Relaxed structures: Ag2HgGeSTe3

In Ag2HgGeSTe3, a fraction x of the Ge atoms was replaced by Si. Every composition used one cell of 16 atoms with 2 of these sites, and the atoms and the lattice relaxed.

Ag2HgGeSTe3 (Cm), relaxed in HSE06 (VASP):
{"group": "Cm", "cell": {"a": 9.028, "b": 8.775, "c": 7.506, "beta": 125.53}, "sites": [["Ag", "4b", 0.0005, 0.2212, 0.0049], ["Ge", "2a", 0.474, 0.5, 0.5473], ["Hg", "2a", 0.4132, 0, 0.4918], ["S", "2a", 0.3639, 0.5, 0.7416], ["Te", "2a", 0.3321, 0, 0.7989], ["Te", "4b", 0.3738, 0.2714, 0.2752]]}

Ag2HgGeSTe3 (Cm), relaxed in PBEsol (VASP):
{"group": "Cm", "cell": {"a": 8.699, "b": 8.782, "c": 7.359, "beta": 125.38}, "sites": [["Ag", "4b", 0.4918, 0.2792, 0.9963], ["Ge", "2a", 0.465, 0.5, 0.5386], ["Hg", "2a", 0.4552, 0, 0.5185], ["S", "2a", 0.3512, 0.5, 0.7464], ["Te", "2a", 0.3385, 0, 0.8056], ["Te", "4b", 0.3692, 0.2674, 0.269]]}

Ag2HgGeSTe3 (Cm), relaxed in r2SCAN (VASP):
{"group": "Cm", "cell": {"a": 8.947, "b": 8.805, "c": 7.458, "beta": 125.76}, "sites": [["Ag", "4b", 0.002, 0.2189, 0.0009], ["Ge", "2a", 0.4701, 0.5, 0.5464], ["Hg", "2a", 0.4166, 0, 0.4966], ["S", "2a", 0.3548, 0.5, 0.7396], ["Te", "2a", 0.3348, 0, 0.8073], ["Te", "4b", 0.3758, 0.2704, 0.2741]]}

Ag4Hg2SiGeS2Te6 (Cm), relaxed in PBEsol (VASP):
{"group": "Cm", "cell": {"a": 11.865, "b": 8.719, "c": 8.786, "beta": 91.14}, "sites": [["Ag", "4b", 0.0029, 0.2806, 0.504], ["Ag", "4b", 0.498, 0.2794, 0.9942], ["Ge", "2a", 0.2283, 0, 0.1931], ["Hg", "2a", 0.2382, 0, 0.691], ["Hg", "2a", 0.257, 0.5, 0.1681], ["S", "2a", 0.1262, 0, 0.9758], ["S", "2a", 0.1331, 0.5, 0.4902], ["Si", "2a", 0.2264, 0.5, 0.6978], ["Te", "2a", 0.0938, 0, 0.4309], ["Te", "2a", 0.0985, 0.5, 0.9297], ["Te", "4b", 0.36, 0.2732, 0.7358], ["Te", "4b", 0.3685, 0.2294, 0.2397]]}

Ag4Hg2SiGeS2Te6 (Cm), relaxed in r2SCAN (VASP):
{"group": "Cm", "cell": {"a": 12.023, "b": 8.749, "c": 9.0, "beta": 91.3}, "sites": [["Ag", "4b", 0.4975, 0.2817, 0.9987], ["Ag", "4b", 0.4989, 0.2207, 0.5063], ["Ge", "2a", 0.2273, 0, 0.1953], ["Hg", "2a", 0.2495, 0, 0.6699], ["Hg", "2a", 0.2588, 0.5, 0.1565], ["S", "2a", 0.1311, 0, 0.9837], ["S", "2a", 0.1329, 0.5, 0.4988], ["Si", "2a", 0.224, 0.5, 0.6995], ["Te", "2a", 0.0965, 0, 0.4285], ["Te", "2a", 0.0992, 0.5, 0.9264], ["Te", "4b", 0.3585, 0.276, 0.7383], ["Te", "4b", 0.3657, 0.2287, 0.2394]]}

Ag2HgSiSTe3 (Cm), relaxed in HSE06 (VASP):
{"group": "Cm", "cell": {"a": 9.158, "b": 8.664, "c": 7.445, "beta": 126.1}, "sites": [["Ag", "4b", 0.4948, 0.2766, 0.9903], ["Hg", "2a", 0.1027, 0.5, 0.5177], ["S", "2a", 0.1259, 0, 0.2634], ["Si", "2a", 0.0232, 0, 0.4488], ["Te", "2a", 0.1787, 0.5, 0.2065], ["Te", "4b", 0.124, 0.2228, 0.7216]]}
